Relaxed structures: VSnTe4

In VSnTe4, every V atom was replaced by Ti, Nb or Ta. Each began in the structure of VSnTe4, and the atoms and the lattice relaxed within its symmetry.

TiSnTe4 (P3m1), relaxed in PBE+D3(BJ) (GPAW):
{"group": "P3m1", "cell": {"a": 3.923, "c": 12.729}, "sites": [["Sn", "1c", "2/3", "1/3", 0.6227], ["Te", "1a", 0, 0, 0.7664], ["Te", "1b", "1/3", "2/3", 0.4772], ["Te", "1b", "1/3", "2/3", 0], ["Te", "1c", "2/3", "1/3", 0.2556], ["Ti", "1a", 0, 0, 0.1282]]}

NbSnTe4 (P3m1), relaxed in PBE+D3(BJ) (GPAW):
{"group": "P3m1", "cell": {"a": 3.828, "c": 13.245}, "sites": [["Nb", "1a", 0, 0, 0.1266], ["Sn", "1c", "2/3", "1/3", 0.6241], ["Te", "1a", 0, 0, 0.7671], ["Te", "1b", "1/3", "2/3", 0.4799], ["Te", "1b", "1/3", "2/3", 0.9935], ["Te", "1c", "2/3", "1/3", 0.2588]]}

NbSnTe4 (P3m1), held on the lattice of VSnTe4, relaxed in PBE+D3(BJ) (GPAW):
{"group": "P3m1", "cell": {"a": 3.939, "c": 12.269}, "sites": [["Nb", "1a", 0, 0, 0.1277], ["Sn", "1c", "2/3", "1/3", 0.6234], ["Te", "1a", 0, 0, 0.7689], ["Te", "1b", "1/3", "2/3", 0.4746], ["Te", "1b", "1/3", "2/3", 0.9907], ["Te", "1c", "2/3", "1/3", 0.2647]]}
